Relaxed structures: YVO4

In YVO4, a fraction x of the Y atoms was replaced by La. Every composition used one cell of 12 atoms with 2 of these sites, and the atoms and the lattice relaxed.

YVO4 (I41/amd), relaxed in LDA (GPAW):
{"group": "I4_1/amd", "origin": 2, "cell": {"a": 7.011, "c": 6.165}, "sites": [["O", "16h", 0, 0.0651, 0.7003], ["V", "4a", 0, 0.25, 0.875], ["Y", "4b", 0, 0.25, 0.375]]}

LaYV2O8 (I-4m2), relaxed in LDA (GPAW):
{"group": "I-4m2", "cell": {"a": 7.186, "c": 6.299}, "sites": [["La", "2a", 0, 0, 0], ["O", "8i", 0, 0.186, 0.3351], ["O", "8i", 0, 0.3239, 0.9269], ["V", "2b", 0, 0, 0.5], ["V", "2d", 0, 0.5, 0.75], ["Y", "2c", 0, 0.5, 0.25]]}

LaVO4 (I41/amd), relaxed in LDA (GPAW):
{"group": "I4_1/amd", "origin": 2, "cell": {"a": 7.35, "c": 6.435}, "sites": [["La", "4b", 0, 0.25, 0.375], ["O", "16h", 0, 0.0725, 0.7079], ["V", "4a", 0, 0.25, 0.875]]}
